Relaxed structures: ErIr2Si2

The amount of Rh in ErIr2Si2 was varied, by putting it in place of one Ir atom in cells of 25 and 10 atoms. In each cell the atoms and the lattice relaxed.

Rh substituting for Ir in ErIr2Si2 (I4/mmm), 10% Rh, spin-polarized, relaxed in PBEsol:
{"group": "I-4", "cell": {"a": 9.025, "c": 9.905}, "sites": [["Er", "2a", 0, 0, 0], ["Er", "8g", 0.1002, 0.3001, 0.4998], ["Ir", "2c", 0, 0.5, 0.25], ["Ir", "8g", 0.0998, 0.7995, 0.7497], ["Ir", "8g", 0.1001, 0.8001, 0.25], ["Rh", "2d", 0, 0.5, 0.75], ["Si", "4e", 0, 0, 0.3778], ["Si", "8g", 0.0997, 0.3003, 0.8776], ["Si", "8g", 0.1001, 0.2997, 0.1221]]}

Rh substituting for Ir in ErIr2Si2 (I4/mmm), 25% Rh, spin-polarized, relaxed in PBEsol:
10
Lattice="-4.0319 4.0319 0 -4.0317 -4.0317 0 2.0159 -2.0159 4.9556" pbc="T T T"
Er -4.029 -4.029 0
Er -4.035 -0.003 0
Si -2.012 -2.016 1.213
Si -2.019 2.016 1.213
Ir -2.016 -4.032 2.478
Ir -4.032 -2.016 2.478
Rh 0 -2.016 2.478
Ir -2.016 0 2.478
Si -4.032 0.004 3.742
Si 0 -0.004 3.742

Rh substituting for Ir in ErIr2Si2 (I4/mmm), 25% Rh, spin-polarized, relaxed in r2SCAN:
10
Lattice="-4.0491 4.0491 0 -4.0496 -4.0496 0 2.0245 -2.0245 4.9523" pbc="T T T"
Er -4.045 -4.045 0
Er -4.054 -0.005 0
Si -2.023 -2.025 1.213
Si -2.026 2.024 1.213
Ir -2.025 -4.049 2.476
Ir -4.049 -2.025 2.476
Rh 0 -2.025 2.476
Ir -2.025 0 2.476
Si -4.049 0.002 3.74
Si 0 -0.002 3.74
